Relaxed structures: LaYAl2O6

In LaYAl2O6, every Al atom was replaced by Sc, Ti or Lu. Each began in the structure of LaYAl2O6, and the atoms and the lattice relaxed within its symmetry.

LaYAl2O6 (P-3m1), unstable to distortion according to a learned potential, relaxed in LDA (VASP):
{"group": "P-3m1", "cell": {"a": 3.543, "c": 11.246}, "sites": [["Al", "2d", "1/3", "2/3", 0.2589], ["La", "1a", 0, 0, 0], ["O", "2c", 0, 0, 0.2595], ["O", "2d", "1/3", "2/3", 0.1005], ["O", "2d", "1/3", "2/3", 0.4159], ["Y", "1b", 0, 0, 0.5]]}

LaYSc2O6 (P-3m1), unstable to distortion according to a learned potential, relaxed in LDA (VASP):
{"group": "P-3m1", "cell": {"a": 3.62, "c": 12.072}, "sites": [["La", "1a", 0, 0, 0], ["O", "2c", 0, 0, 0.2599], ["O", "2d", "1/3", "2/3", 0.0903], ["O", "2d", "1/3", "2/3", 0.4237], ["Sc", "2d", "1/3", "2/3", 0.2583], ["Y", "1b", 0, 0, 0.5]]}

LaYSc2O6 (P-3m1), held on the lattice of LaYAl2O6, relaxed in LDA (VASP):
{"group": "P-3m1", "cell": {"a": 3.543, "c": 11.246}, "sites": [["La", "1a", 0, 0, 0], ["O", "2c", 0, 0, 0.2611], ["O", "2d", "1/3", "2/3", 0.0871], ["O", "2d", "1/3", "2/3", 0.4287], ["Sc", "2d", "1/3", "2/3", 0.2591], ["Y", "1b", 0, 0, 0.5]]}
